Magnetic moments of CrSeO5 (P4/n)

The starting structure is that of VSO5 (P4/n), with V replaced by Cr, and S replaced by Se.

VASP relaxed the atoms and the lattice in PBE+U, with PBE PAW potentials (O, Cr_pv, Se), a 520 eV cutoff, Gaussian smearing of 0.05 eV, U = 3.7 eV on Cr d and 4×4×6 k-points along the computed cell's own vectors. r2SCAN was run once at that geometry, with no U, from the same starting spins. Its potential for Cr has the 3p shell in the core. The spins are collinear and spin–orbit coupling is left out, so no moment has an orbital part. An atom's moment is the part within a sphere round it, so the atoms' moments needn't add up to the cell's. In a test, such moments on V to Ni lay typically 0.2 to 0.4 μB from measured ordered moments. In a test, a search of spin orders like the one below ended with antiparallel spins for three in four known antiferromagnets, and with parallel ones for seven in eight ferromagnets.

Computing times, on virtual CPUs of a shared Intel Xeon server
Method | k-points | Work | Runs | Total CPU time
PBE+U (VASP) | 4×4×6 | 1 cell of 14 atoms, relaxed | 7 | 2.7 h
r2SCAN (VASP) | 4×4×6 | 1 cell of 14 atoms, fixed geometry | 1 | 13 min
A total includes any relaxation, mostly from another method's geometry, and further runs for band edges, spin states, other properties or references, whose cells and meshes can differ.

In a metal, r2SCAN tends to overstate moments. The PBE+U formation energy is against the pure elements, each relaxed by the same method but with no U on Cr. It includes the fitted corrections of Wang et al. (2021) that the Materials Project uses: −0.687 eV for each O and −1.999 eV for each Cr. In a test on known compounds, such values lay typically 0.05 eV per atom from measured enthalpies, and over 0.18 in one case of ten. It doesn't show whether the crystal is stable against other compounds.

Property | Method and value
Net spin moment of the 14-atom cell | PBE+U gives 4.00 μB, r2SCAN gives 4.00 μB
Formation energy | PBE+U gives −1.365 eV/atom
Volume | PBE+U gives 11.56 Å³ per atom

In PBE+U the state given has antiparallel spins that don't cancel, and no gap or one of under 0.1 eV. Its spins started with sizes of 4 μB on Cr. The crystal was first relaxed from a start with parallel spins, and two other patterns of signs were then tried at that geometry. The first state is the one given. The nearest other had antiparallel spins that cancel, and lay 2 meV per atom of Cr above it. So small a difference leaves the true order open. The relaxation kept the symmetry of the atoms and their starting spins. Any distortions of under 0.02 Å were then averaged out.

The crystal is tetragonal, P4/n (No. 85, origin choice 1), with a = 6.564 Å, c = 3.756 Å. These and the sites are of the conventional cell, and the computed one has 14 atoms.

Element | Site | Position | Spin moment in PBE+U (μB) | Spin moment in r2SCAN (μB)
O | 8g | 0.2984, 0.4269, 0.2560 | −0.02 | 0.00
O | 2c | 1/2, 0, 0.2164 | −0.48 | −0.39
Cr | 2c | 0, 1/2, 0.2939 | 2.55 | 2.36
Se | 2b | 0, 0, 1/2 | 0.02 | 0.02